Relaxed structures: AgC2N3

In AgC2N3, one Ag atom in 8 was replaced by Sb or Te. All runs used one cell of 48 atoms, in which the atoms and the lattice relaxed.

AgC2N3 (Pnma), relaxed in PBEsol:
{"group": "Pnma", "cell": {"a": 15.727, "b": 3.577, "c": 6.528}, "sites": [["Ag", "4c", 0.0729, 0.75, 0.1126], ["C", "4c", 0.0936, 0.25, 0.6115], ["C", "4c", 0.2328, 0.25, 0.4987], ["N", "4c", 0.0349, 0.25, 0.7223], ["N", "4c", 0.1518, 0.25, 0.4736], ["N", "4c", 0.1925, 0.75, 0.9982]]}

Te substituting for Ag in AgC2N3 (Pnma), 1 in 8, spin-polarized, relaxed in PBEsol:
48
Lattice="0 7.0133 0 0.5189 -3.5066 -7.2264 -16.103 0 1.2151" pbc="T T T"
N -10.678 -2.63 -6.297
N -13.113 -2.63 -6.051
C -11.936 -2.63 -6.085
N -10.253 0.877 -5.897
C -11.517 0.877 -5.677
N -12.691 0.877 -5.641
C -9.695 -2.63 -5.476
N -0.236 0.877 -5.182
N -0.891 4.383 -5.169
Te -15.109 -2.63 -5.071
C -9.252 0.877 -5.104
Ag -14.596 0.877 -4.967
N -8.717 -2.63 -4.83
N -8.254 0.877 -4.481
C -1.107 0.877 -4.398
C -1.766 4.383 -4.382
Ag -6.378 0.877 -3.784
Ag -6.998 4.383 -3.806
C -3.241 0.877 -3.483
N -4.411 0.877 -3.38
N -1.958 0.877 -3.434
C -3.892 4.383 -3.427
N -2.613 4.383 -3.431
N -5.057 4.383 -3.276
N -13.292 -0.783 -2.621
N -13.292 2.536 -2.621
C -12.024 -0.876 -2.473
N -10.851 -0.936 -2.496
C -12.024 2.629 -2.473
N -10.851 2.69 -2.496
Ag -8.923 -0.994 -1.956
Ag -8.923 2.747 -1.956
C -14.245 -0.901 -1.766
C -14.245 2.654 -1.766
N -15.217 -1.009 -1.119
N -7.115 2.637 -1.125
N -15.217 2.763 -1.119
N -7.115 6.129 -1.125
Ag -0.667 2.518 -1.023
Ag -0.667 6.249 -1.023
C -6.072 2.635 -0.584
C -6.072 6.132 -0.584
N -2.631 2.712 -0.476
N -2.631 6.055 -0.476
C -3.782 2.658 -0.259
C -3.782 6.109 -0.259
N -5.009 2.611 0.125
N -5.009 6.156 0.125
